Relaxed structures: C12H12N2Te2

In C12H12N2Te2, every Te atom was replaced by O, S, Se or Po. Each began in the structure of C12H12N2Te2, and the atoms and the lattice relaxed within its symmetry.

C12H12N2S2 (P-1), relaxed in HSE06+D3 (VASP):
{"group": "P-1", "cell": {"a": 6.75, "b": 7.378, "c": 7.438, "alpha": 61.16, "beta": 85.27, "gamma": 65.67}, "sites": [["C", "2i", 0.0356, 0.655, 0.6642], ["C", "2i", 0.047, 0.2844, 0.8309], ["C", "2i", 0.0727, 0.4862, 0.2313], ["C", "2i", 0.2623, 0.2027, 0.793], ["C", "2i", 0.3035, 0.3932, 0.1919], ["C", "2i", 0.3526, 0.3572, 0.6906], ["H", "2i", 0.0315, 0.8299, 0.0919], ["H", "2i", 0.3187, 0.3101, 0.0999], ["H", "2i", 0.357, 0.5292, 0.1076], ["H", "2i", 0.357, 0.0238, 0.8403], ["H", "2i", 0.4174, 0.2665, 0.3365], ["H", "2i", 0.4805, 0.6964, 0.3448], ["N", "2i", 0.2406, 0.5802, 0.6262], ["S", "2i", 0.116, 0.0523, 0.4217]]}

C12H12N2S2 (P-1), relaxed in rVV10 (our DFT code):
{"group": "P-1", "cell": {"a": 6.65, "b": 7.283, "c": 7.307, "alpha": 62.62, "beta": 86.73, "gamma": 66.53}, "sites": [["C", "2i", 0.0352, 0.6514, 0.6668], ["C", "2i", 0.0489, 0.2771, 0.8356], ["C", "2i", 0.0725, 0.4923, 0.2253], ["C", "2i", 0.2657, 0.1967, 0.7934], ["C", "2i", 0.3049, 0.402, 0.1813], ["C", "2i", 0.3563, 0.3533, 0.6886], ["H", "2i", 0.0292, 0.8388, 0.084], ["H", "2i", 0.324, 0.2949, 0.1078], ["H", "2i", 0.3472, 0.5425, 0.0754], ["H", "2i", 0.3614, 0.0172, 0.8399], ["H", "2i", 0.4276, 0.298, 0.3246], ["H", "2i", 0.4757, 0.699, 0.3494], ["N", "2i", 0.2424, 0.5782, 0.6245], ["S", "2i", 0.1199, 0.0523, 0.4185]]}

C12H12N2S2 (P-1), relaxed in r2SCAN+D3(BJ) (our DFT code):
{"group": "P-1", "cell": {"a": 6.727, "b": 7.235, "c": 7.341, "alpha": 61.83, "beta": 65.9, "gamma": 85.79}, "sites": [["C", "2i", 0.0372, 0.6656, 0.6531], ["C", "2i", 0.0492, 0.8285, 0.2824], ["C", "2i", 0.0711, 0.2308, 0.4889], ["C", "2i", 0.2653, 0.7898, 0.2023], ["C", "2i", 0.3023, 0.19, 0.3975], ["C", "2i", 0.3557, 0.689, 0.3575], ["H", "2i", 0.0297, 0.0962, 0.8319], ["H", "2i", 0.3173, 0.0932, 0.316], ["H", "2i", 0.3557, 0.1069, 0.5338], ["H", "2i", 0.3604, 0.835, 0.0242], ["H", "2i", 0.4165, 0.3375, 0.2699], ["H", "2i", 0.4772, 0.3472, 0.6946], ["N", "2i", 0.243, 0.6262, 0.5803], ["S", "2i", 0.1167, 0.419, 0.0535]]}

C12H12N2Se2 (P-1), relaxed in HSE06+D3 (VASP):
{"group": "P-1", "cell": {"a": 6.717, "b": 7.507, "c": 7.534, "alpha": 62.3, "beta": 86.42, "gamma": 66.51}, "sites": [["C", "2i", 0.0335, 0.6426, 0.6722], ["C", "2i", 0.0611, 0.2762, 0.8334], ["C", "2i", 0.065, 0.5031, 0.2223], ["C", "2i", 0.2736, 0.2078, 0.7892], ["C", "2i", 0.2924, 0.4251, 0.1743], ["C", "2i", 0.3545, 0.3658, 0.6874], ["H", "2i", 0.0094, 0.8419, 0.0882], ["H", "2i", 0.3134, 0.3242, 0.1007], ["H", "2i", 0.3289, 0.5649, 0.0716], ["H", "2i", 0.3732, 0.036, 0.8315], ["H", "2i", 0.4154, 0.325, 0.3107], ["H", "2i", 0.4805, 0.6785, 0.3509], ["N", "2i", 0.2357, 0.5805, 0.6285], ["Se", "2i", 0.1364, 0.0501, 0.4149]]}

C12H12N2Se2 (P-1), relaxed in rVV10 (our DFT code):
{"group": "P-1", "cell": {"a": 6.634, "b": 7.387, "c": 7.419, "alpha": 63.68, "beta": 66.88, "gamma": 87.25}, "sites": [["C", "2i", 0.0315, 0.6728, 0.6393], ["C", "2i", 0.0643, 0.2181, 0.5102], ["C", "2i", 0.0673, 0.838, 0.2675], ["C", "2i", 0.2821, 0.7889, 0.2015], ["C", "2i", 0.2944, 0.1659, 0.4356], ["C", "2i", 0.3605, 0.6831, 0.3631], ["H", "2i", 0, 0.9211, 0.1461], ["H", "2i", 0.3176, 0.0929, 0.3291], ["H", "2i", 0.3261, 0.0592, 0.5782], ["H", "2i", 0.3861, 0.8321, 0.0287], ["H", "2i", 0.4222, 0.3021, 0.3412], ["H", "2i", 0.4731, 0.3586, 0.6786], ["N", "2i", 0.2364, 0.624, 0.5797], ["Se", "2i", 0.144, 0.4141, 0.048]]}

C12H12N2Se2 (P-1), relaxed in r2SCAN+D3(BJ) (our DFT code):
{"group": "P-1", "cell": {"a": 6.657, "b": 7.335, "c": 7.462, "alpha": 63.08, "beta": 66.87, "gamma": 86.89}, "sites": [["C", "2i", 0.034, 0.6731, 0.6418], ["C", "2i", 0.061, 0.8332, 0.2758], ["C", "2i", 0.0655, 0.2209, 0.5041], ["C", "2i", 0.2747, 0.7866, 0.2084], ["C", "2i", 0.2943, 0.1713, 0.427], ["C", "2i", 0.3566, 0.6846, 0.3667], ["H", "2i", 0.0104, 0.0882, 0.8422], ["H", "2i", 0.315, 0.0959, 0.325], ["H", "2i", 0.3306, 0.0671, 0.5667], ["H", "2i", 0.3746, 0.8278, 0.0373], ["H", "2i", 0.418, 0.3103, 0.3285], ["H", "2i", 0.4777, 0.3555, 0.6764], ["N", "2i", 0.2373, 0.6268, 0.581], ["Se", "2i", 0.1375, 0.4122, 0.0511]]}

C12H12N2Po2 (P-1), relaxed in rVV10 (our DFT code):
{"group": "P-1", "cell": {"a": 6.621, "b": 7.673, "c": 7.745, "alpha": 63.47, "beta": 68.83, "gamma": 88.84}, "sites": [["C", "2i", 0.0075, 0.6802, 0.6306], ["C", "2i", 0.0685, 0.2051, 0.5277], ["C", "2i", 0.0724, 0.8494, 0.2651], ["C", "2i", 0.2801, 0.7938, 0.221], ["C", "2i", 0.2894, 0.142, 0.477], ["C", "2i", 0.3418, 0.6846, 0.3877], ["H", "2i", 0.0192, 0.9368, 0.1386], ["H", "2i", 0.3098, 0.0367, 0.6201], ["H", "2i", 0.311, 0.0708, 0.3771], ["H", "2i", 0.3921, 0.8354, 0.0606], ["H", "2i", 0.424, 0.2688, 0.391], ["H", "2i", 0.4957, 0.3583, 0.6397], ["N", "2i", 0.2077, 0.6273, 0.5895], ["Po", "2i", 0.202, 0.4233, 0.024]]}
